Relaxed structures: BAs

Hydrostatic pressure was applied to BAs. The atoms and the lattice relaxed at each pressure.

BAs (F-43m), relaxed in PBE+D3(BJ) (GPAW):
{"group": "F-43m", "cell": {"a": 4.769}, "sites": [["As", "4a", 0, 0, 0], ["B", "4c", 0.25, 0.25, 0.25]]}

BAs (F-43m), at 3 GPa, relaxed in PBEsol (Quantum ESPRESSO):
{"group": "F-43m", "cell": {"a": 4.748}, "sites": [["As", "4a", 0, 0, 0], ["B", "4c", 0.25, 0.25, 0.25]]}

BAs (F-43m), at 3 GPa, relaxed in PBE+D3(BJ) (GPAW):
{"group": "F-43m", "cell": {"a": 4.737}, "sites": [["As", "4a", 0, 0, 0], ["B", "4c", 0.25, 0.25, 0.25]]}

BAs (F-43m), at 6 GPa, relaxed in PBEsol (Quantum ESPRESSO):
{"group": "F-43m", "cell": {"a": 4.718}, "sites": [["As", "4a", 0, 0, 0], ["B", "4c", 0.25, 0.25, 0.25]]}

BAs (F-43m), at 6 GPa, relaxed in PBE+D3(BJ) (GPAW):
{"group": "F-43m", "cell": {"a": 4.707}, "sites": [["As", "4a", 0, 0, 0], ["B", "4c", 0.25, 0.25, 0.25]]}

BAs (F-43m), at 12 GPa, relaxed in PBEsol (Quantum ESPRESSO):
{"group": "F-43m", "cell": {"a": 4.665}, "sites": [["As", "4a", 0, 0, 0], ["B", "4c", 0.25, 0.25, 0.25]]}

BAs (F-43m), at 12 GPa, relaxed in PBE+D3(BJ) (GPAW):
{"group": "F-43m", "cell": {"a": 4.654}, "sites": [["As", "4a", 0, 0, 0], ["B", "4c", 0.25, 0.25, 0.25]]}
